Relaxed structures: YFeCd5

Biaxial strain was applied to YFeCd5 in the (110) plane. Positive strain is tensile. Indices refer to the conventional cell of the ordered crystal (P4/mmm). The atoms and the rest of the lattice relaxed, so that the only stress is the imposed one.

YFeCd5 (P4/mmm), -1.6% biaxial strain in the (110) plane, spin-polarized, not the ground state, relaxed in PBEsol:
{"group": "Cmmm", "cell": {"a": 6.44, "b": 6.664, "c": 6.895}, "sites": [["Cd", "2b", 0, 0.5, 0], ["Cd", "8m", 0.25, 0.25, 0.2967], ["Fe", "2d", 0, 0, 0.5], ["Y", "2a", 0, 0, 0]]}

YFeCd5 (P4/mmm), -0.8% biaxial strain in the (110) plane, spin-polarized, not the ground state, relaxed in PBEsol:
{"group": "Cmmm", "cell": {"a": 6.492, "b": 6.602, "c": 6.951}, "sites": [["Cd", "2b", 0, 0.5, 0], ["Cd", "8m", 0.25, 0.25, 0.2973], ["Fe", "2d", 0, 0, 0.5], ["Y", "2a", 0, 0, 0]]}

YFeCd5 (P4/mmm), +0.8% biaxial strain in the (110) plane, spin-polarized, not the ground state, relaxed in PBEsol:
{"group": "Cmmm", "cell": {"a": 6.491, "b": 6.597, "c": 7.064}, "sites": [["Cd", "2b", 0, 0.5, 0], ["Cd", "8m", 0.25, 0.25, 0.2985], ["Fe", "2d", 0, 0, 0.5], ["Y", "2a", 0, 0, 0]]}

YFeCd5 (P4/mmm), +1.6% biaxial strain in the (110) plane, spin-polarized, not the ground state, relaxed in PBEsol:
{"group": "Cmmm", "cell": {"a": 6.44, "b": 6.649, "c": 7.12}, "sites": [["Cd", "2b", 0, 0.5, 0], ["Cd", "8m", 0.25, 0.25, 0.299], ["Fe", "2d", 0, 0, 0.5], ["Y", "2a", 0, 0, 0]]}

YFeCd5 (P4/mmm), +1.6% biaxial strain in the (110) plane, other dimensions held, spin-polarized, not the ground state, relaxed in PBEsol:
{"group": "Cmmm", "cell": {"a": 6.545, "b": 6.649, "c": 7.12}, "sites": [["Cd", "2b", 0, 0.5, 0], ["Cd", "8m", 0.25, 0.25, 0.2988], ["Fe", "2d", 0, 0, 0.5], ["Y", "2a", 0, 0, 0]]}
